Relaxed structures: Ba5Ta4O15

In Ba5Ta4O15, one Ta atom in 4 (3-fold site) was replaced by Mn, Cu or Au. All runs used one cell of 24 atoms, in which the atoms and the lattice relaxed.

Mn substituting for Ta (3-fold site) in Ba5Ta4O15 (P-3m1), 1 in 4, spin-polarized, relaxed in r2SCAN:
24
Lattice="5.7536 0 0 -2.8768 4.9828 0 0 0 11.7338" pbc="T T T"
O -1.433 2.494 0.012
O 1.433 2.494 0.012
O 0 4.977 0.012
Ba 0 0 0.058
Ta 2.877 1.661 1.293
O 1.457 0.841 2.294
O 4.297 0.841 2.294
O 2.877 3.3 2.294
Ba 0 3.322 2.464
Mn 0 0 3.705
O 0 1.52 4.485
O -1.56 4.223 4.485
O 1.56 4.223 4.485
Ba 2.877 1.661 4.976
Ba 0 3.322 6.735
O 1.417 0.818 7.163
O 4.336 0.818 7.163
O 2.877 3.346 7.163
Ta 0 0 8.034
Ba 2.877 1.661 9.27
O 0 1.682 9.47
O -1.42 4.142 9.47
O 1.42 4.142 9.47
Ta 0 3.322 10.535

Mn substituting for Ta (3-fold site) in Ba5Ta4O15 (P-3m1), 1 in 4, spin-polarized, relaxed in PBEsol:
24
Lattice="5.7125 0 0 -2.8562 4.9472 0 0 0 11.6333" pbc="T T T"
O -1.425 2.475 0.018
O 1.425 2.475 0.018
O 0 4.944 0.018
Ba 0 0 0.062
Ta 2.856 1.649 1.29
O 1.434 0.828 2.291
O 4.279 0.828 2.291
O 2.856 3.291 2.291
Ba 0 3.298 2.46
Mn 0 0 3.674
O 0 1.519 4.457
O -1.541 4.188 4.457
O 1.541 4.188 4.457
Ba 2.856 1.649 4.931
Ba 0 3.298 6.655
O 1.421 0.82 7.082
O 4.291 0.82 7.082
O 2.856 3.306 7.082
Ta 0 0 7.952
Ba 2.856 1.649 9.173
O 0 1.659 9.382
O -1.419 4.118 9.382
O 1.419 4.118 9.382
Ta 0 3.298 10.444

Cu substituting for Ta (3-fold site) in Ba5Ta4O15 (P-3m1), 1 in 4, relaxed in r2SCAN:
24
Lattice="5.7282 0 0 -2.8641 4.9608 0 0 0 11.8506" pbc="T T T"
Ba 0 0 0.05
O 2.864 0.003 0.032
O 1.434 2.479 0.032
O 4.294 2.479 0.032
Ta 2.864 1.654 1.276
O 1.442 0.832 2.303
O 4.287 0.832 2.303
O 2.864 3.296 2.303
Ba 0 3.307 2.506
Cu 0 0 3.561
O 0 1.527 4.542
O -1.542 4.197 4.542
O 1.542 4.197 4.542
Ba 2.864 1.654 5.001
Ba 0 3.307 6.714
O 1.419 0.819 7.278
O 4.31 0.819 7.278
O 2.864 3.323 7.278
Ta 0 0 8.126
Ba 2.864 1.654 9.355
O 0 1.67 9.606
O -1.418 4.126 9.606
O 1.418 4.126 9.606
Ta 0 3.307 10.636

Cu substituting for Ta (3-fold site) in Ba5Ta4O15 (P-3m1), 1 in 4, relaxed in PBEsol:
24
Lattice="5.6898 0 0 -2.8449 4.9275 0 0 0 11.7583" pbc="T T T"
O 2.845 0.003 0.037
O 1.425 2.462 0.037
O 4.264 2.462 0.037
Ba 0 0 0.05
Ta 2.845 1.642 1.27
O 1.424 0.822 2.302
O 4.266 0.822 2.302
O 2.845 3.284 2.302
Ba 0 3.285 2.497
Cu 0 0 3.539
O 0 1.545 4.528
O -1.507 4.155 4.528
O 1.507 4.155 4.528
Ba 2.845 1.642 4.965
Ba 0 3.285 6.61
O 1.422 0.821 7.203
O 4.268 0.821 7.203
O 2.845 3.285 7.203
Ta 0 0 8.051
Ba 2.845 1.642 9.26
O 0 1.646 9.527
O -1.42 4.105 9.527
O 1.42 4.105 9.527
Ta 0 3.285 10.548

Au substituting for Ta (3-fold site) in Ba5Ta4O15 (P-3m1), 1 in 4, relaxed in r2SCAN:
24
Lattice="5.7833 0 0 -2.8916 5.0085 0 0 0 11.8913" pbc="T T T"
Ba 0 0 0.013
O 2.892 0.008 0.025
O 1.453 2.5 0.025
O 4.33 2.5 0.025
Ta 2.892 1.669 1.214
O 1.482 0.855 2.288
O 4.302 0.855 2.288
O 2.892 3.298 2.288
Ba 0 3.339 2.549
Au 0 0 3.538
O 0 1.633 4.592
O -1.477 4.192 4.592
O 1.477 4.192 4.592
Ba 2.892 1.669 5.06
Ba 0 3.339 6.692
O 1.423 0.822 7.328
O 4.36 0.822 7.328
O 2.892 3.365 7.328
Ta 0 0 8.16
Ba 2.892 1.669 9.364
O 0 1.69 9.657
O -1.428 4.163 9.657
O 1.428 4.163 9.657
Ta 0 3.339 10.657

Au substituting for Ta (3-fold site) in Ba5Ta4O15 (P-3m1), 1 in 4, relaxed in PBEsol:
24
Lattice="5.7458 0 0 -2.8729 4.976 0 0 0 11.804" pbc="T T T"
Ba 0 0 0.007
O 2.873 0.007 0.027
O 1.443 2.484 0.027
O 4.303 2.484 0.027
Ta 2.873 1.659 1.209
O 1.463 0.845 2.282
O 4.283 0.845 2.282
O 2.873 3.287 2.282
Ba 0 3.317 2.546
Au 0 0 3.518
O 0 1.635 4.571
O -1.457 4.158 4.571
O 1.457 4.158 4.571
Ba 2.873 1.659 5.037
Ba 0 3.317 6.615
O 1.427 0.824 7.259
O 4.319 0.824 7.259
O 2.873 3.329 7.259
Ta 0 0 8.093
Ba 2.873 1.659 9.277
O 0 1.667 9.581
O -1.43 4.143 9.581
O 1.43 4.143 9.581
Ta 0 3.317 10.577
